Crystal record: In4B2N4AsP (Cm)

In4B2N4AsP was modelled from Ga2BN2P (Imm2; itself made from GaN by substitution) by replacing 50% of the P by As in an ordered pattern, then replacing Ga by In.

We optimised the atoms and lattice with plane-wave r2SCAN in our DFT code, keeping the symmetry. We then ran the hybrid HSE06 (VASP) on the result. For comparison we relaxed it with PBEsol (our DFT code).

Computing times, on virtual CPUs of a shared AMD EPYC server
Method | k-points | One run
r2SCAN (our DFT code) | 6×6×5 | 2.1 min on 1 CPU
r2SCAN (VASP) | 6×6×5 | not given
PBEsol (our DFT code) | 6×6×5 | 75 s on 1 CPU
mBEEF (VASP) | 6×6×5 | not given
r2SCAN+D3(BJ)-ATM (our DFT code) | 6×6×5 | 86 s on 1 CPU
HSE06 (VASP) | 3×3×3 | not given
One run is the wall time to compute the 12-atom cell from scratch, at fixed geometry with those k-points, plus any analysis of its bands, orbitals and charges, which differs between methods. Semilocal runs correct the energies, forces and stresses of HSE06 (VASP) for a coarse k-mesh, and a single run's time leaves them out.

The formation energy's elemental references include orthorhombic P. The HSE06 k-mesh is coarse, which can put its gap about 0.1 eV off.

The crystal is monoclinic (Cm). Its primitive cell in extended XYZ format, in Å:
12
Lattice="1.7331 4.8552 2.5955 -1.7331 4.8552 -2.5955 -3.4643 0 5.1895" pbc="T T T"
B -1.69 4.855 -2.227
B -1.774 4.855 2.956
N -1.732 6.212 3.695
N 0 1.347 1.105
N -1.732 3.499 3.695
N 0 8.364 1.105
As 0.001 4.855 1.688
P -3.464 4.855 1.731
In -1.73 1.694 2.418
In -3.468 6.597 4.98
In -3.468 3.114 4.98
In -1.73 8.016 2.418

B has 1 As at 2.18 to 2.19, 2 N at 1.54 to 1.55 and 1 P at 2.09 Å.

Property | Method and value
Band gap (eV) | r2SCAN gives 0.00, HSE06 gives 0.43, PBEsol gives 0.00
Formation energy (eV/atom) | r2SCAN gives −0.183, PBEsol gives −0.125
Volume per atom (Å³) | r2SCAN gives 14.55, PBEsol gives 14.39
Bulk modulus (GPa) | PBEsol gives 131
Harmonic-mean electron mass (m_e) | HSE06 gives 0.102
Harmonic-mean hole mass (m_e) | HSE06 gives 0.14

It has no band gap in r2SCAN.

At 0 K, PBEsol finds no imaginary vibration at the zone centre.